Cubic LiMn3Co4O12 from first principles

The starting structure is that of NaMn7O12 (Im-3), with the Mn on one of its sites replaced by Co, and Na replaced by Li.

VASP relaxed the atoms and the lattice in PBE+U, with PBE PAW potentials (Li_sv, O, Mn_pv, Co), a 520 eV cutoff, Gaussian smearing of 0.05 eV, U = 3.9 eV on Mn d, U = 3.32 eV on Co d and 5×5×5 k-points along the computed cell's own vectors. r2SCAN was run once at that geometry, with no U, from the same starting spins. The spins are collinear and spin–orbit coupling is left out, so no moment has an orbital part. An atom's moment is the part within a sphere round it, so the atoms' moments needn't add up to the cell's. In a test, such moments on V to Ni lay typically 0.2 to 0.4 μB from measured ordered moments. In a test, a search of spin orders like the one below ended with antiparallel spins for three in four known antiferromagnets, and with parallel ones for seven in eight ferromagnets.

Computing times, on virtual CPUs of a shared Intel Xeon server
Method | k-points | Work | Runs | Total CPU time
PBE+U (VASP) | 5×5×5 | 1 cell of 20 atoms, relaxed | 13 | 14 h
r2SCAN (VASP) | 5×5×5 | 1 cell of 20 atoms, fixed geometry | 1 | 31 min
A total includes any relaxation, mostly from another method's geometry, and further runs for band edges, spin states, other properties or references, whose cells and meshes can differ.

A machine-learned potential finds that the relaxed structure, once disturbed, distorts and gains about 7 meV per atom or more. In a metal, r2SCAN tends to overstate moments. The PBE+U formation energy is against the pure elements, each relaxed by the same method but with no U on Mn or Co. It includes the fitted corrections of Wang et al. (2021) that the Materials Project uses: −0.687 eV for each O, −1.668 eV for each Mn and −1.638 eV for each Co. In a test on known compounds, such values lay typically 0.05 eV per atom from measured enthalpies, and over 0.18 in one case of ten. It doesn't show whether the crystal is stable against other compounds.

Property | Method and value
Net spin moment of the 20-atom cell | PBE+U gives 18.00 μB, r2SCAN gives 17.91 μB
Formation energy | PBE+U gives −1.517 eV/atom
Volume | PBE+U gives 9.60 Å³ per atom

In PBE+U the state given has parallel spins, and no gap or one of under 0.1 eV. Its spins started with sizes of 5 μB on Mn and 4 μB on Co. The crystal was first relaxed from a start with parallel spins, and two other patterns of signs were then tried at that geometry. The first state is the one given. The nearest other had antiparallel spins that don't cancel, with a net moment of 6.01 μB for this cell, and lay 35 meV per atom of Co or Mn above it. An order that wasn't tried may lie lower. The same was done from low starting moments on Co, which ended 17 meV per atom higher, with up to 0.2 μB on Co. The relaxation kept the symmetry of the atoms and their starting spins. Any distortions of under 0.02 Å were then averaged out.

The crystal is cubic, Im-3 (No. 204), with a = 7.269 Å. These and the sites are of the conventional cell, and the computed one has 20 atoms.

Element | Site | Position | Spin moment in PBE+U (μB) | Spin moment in r2SCAN (μB)
Li | 2a | 0, 0, 0 | 0.00 | 0.00
O | 24g | 0, 0.1856, 0.3091 | −0.08 | 0.02
Mn | 6b | 0, 0, 1/2 | 3.92 | 3.77
Co | 8c | 1/4, 1/4, 1/4 | 1.71 | 1.46